Trigonal PbHg5S4Se2 from first principles

PbHg5S4Se2 was derived from PbCd5S4Se2 (P3m1; itself made from CdS by substitution) by replacing Cd by Hg.

Structure relaxed by r2SCAN in the program VASP. Also run on that structure: the hybrid HSE06 (VASP). Relaxed separately: PBEsol (GPAW) and the machine-learned potential PET-OMat-S.

Computing times, on virtual CPUs of a shared Intel Xeon server
Method | k-points | One run
r2SCAN (VASP) | 7×7×1 | not given
r2SCAN (GPAW) | 7×7×1 | 3.2 min on 8 CPUs
PBEsol (GPAW) | 7×7×1 | 2.8 min on 2 CPUs
TPSS (VASP) | 7×7×1 | not given
PBE0 (VASP) | 4×4×1 | not given
HSE06 (VASP) | 4×4×1 | not given
PET-OMat-S | n/a | under 1 s on 1 CPU
One run is the wall time to compute the 12-atom cell from scratch, at fixed geometry with those k-points, plus any analysis of its bands, orbitals and charges, which differs between methods.

A machine-learned potential finds that this structure, once disturbed, distorts and gains at least 21 meV per atom. Spin-orbit coupling is left out of the properties listed below, though the crystal holds Hg and Pb. The formation energy's elemental references include the S8 molecule.

Band gap (eV): r2SCAN gives 0.00, HSE06 gives 0.31, PBEsol gives 0.00
Formation energy (eV/atom): r2SCAN gives −0.228, PBEsol gives −0.216, PET-OMat-S gives −0.168
Volume per atom (Å³): r2SCAN gives 28.65, PBEsol gives 27.96, PET-OMat-S gives 29.54

It has no band gap in r2SCAN. In GPAW, r2SCAN gives a formation energy of −0.277 eV/atom.

At 0 K, PET-OMat-S finds a vibration that is very soft or unstable.

The crystal is trigonal (P3m1). Its primitive cell in extended XYZ format, in Å:
12
Lattice="4.2614 0 0 -2.1307 3.6904 0 0 0 21.8646" pbc="T T T"
S 0 0 13.837
S 2.131 1.23 10.466
S 0 0 20.589
S 2.131 1.23 17.214
Se 0 0 6.87
Se 2.131 1.23 2.192
Hg 2.131 1.23 21.294
Hg 0 0 11.188
Hg 2.131 1.23 7.846
Hg 0 0 17.934
Hg 2.131 1.23 14.562
Pb 0 0 3.68

Pb has 4 Se at 2.88 to 3.19 Å.